Relaxed structures: Ga2AlN2P

In Ga2AlN2P, one Al atom in 6 (3-fold site) was replaced by Zn or Cd. All runs used one cell of 36 atoms, in which the atoms and the lattice relaxed.

Zn substituting for Al (3-fold site) in Ga2AlN2P (P3m1), 1 in 6, relaxed in PBEsol (VASP):
{"group": "P31m", "cell": {"a": 5.787, "c": 16.933}, "sites": [["Al", "1a", 0, 0, 0.8336], ["Al", "2b", "1/3", "2/3", 0.478], ["Al", "2b", "1/3", "2/3", 0.8343], ["Ga", "1a", 0, 0, 0.1875], ["Ga", "2b", "1/3", "2/3", 0.1855], ["Ga", "3c", 0, 0.6649, 0.3368], ["Ga", "3c", 0, 0.6672, 0.9807], ["Ga", "3c", 0, 0.6676, 0.689], ["N", "1a", 0, 0, 0.3015], ["N", "1a", 0, 0, 0.946], ["N", "2b", "1/3", "2/3", 0.299], ["N", "2b", "1/3", "2/3", 0.9466], ["N", "3c", 0, 0.644, 0.4503], ["N", "3c", 0, 0.6657, 0.8051], ["P", "1a", 0, 0, 0.6226], ["P", "2b", "1/3", "2/3", 0.6222], ["P", "3c", 0, 0.6683, 0.1198], ["Zn", "1a", 0, 0, 0.4821]]}

Cd substituting for Al (3-fold site) in Ga2AlN2P (P3m1), 1 in 6, relaxed in PBEsol (VASP):
{"group": "P31m", "cell": {"a": 5.822, "c": 16.995}, "sites": [["Al", "1a", 0, 0, 0.8332], ["Al", "2b", "1/3", "2/3", 0.476], ["Al", "2b", "1/3", "2/3", 0.8362], ["Cd", "1a", 0, 0, 0.4858], ["Ga", "1a", 0, 0, 0.1882], ["Ga", "2b", "1/3", "2/3", 0.1833], ["Ga", "3c", 0, 0.6587, 0.6909], ["Ga", "3c", 0, 0.6603, 0.3348], ["Ga", "3c", 0, 0.6682, 0.9808], ["N", "1a", 0, 0, 0.3021], ["N", "1a", 0, 0, 0.9455], ["N", "2b", "1/3", "2/3", 0.2963], ["N", "2b", "1/3", "2/3", 0.9479], ["N", "3c", 0, 0.6219, 0.447], ["N", "3c", 0, 0.6626, 0.8068], ["P", "1a", 0, 0, 0.6327], ["P", "2b", "1/3", "2/3", 0.6218], ["P", "3c", 0, 0.6709, 0.1195]]}
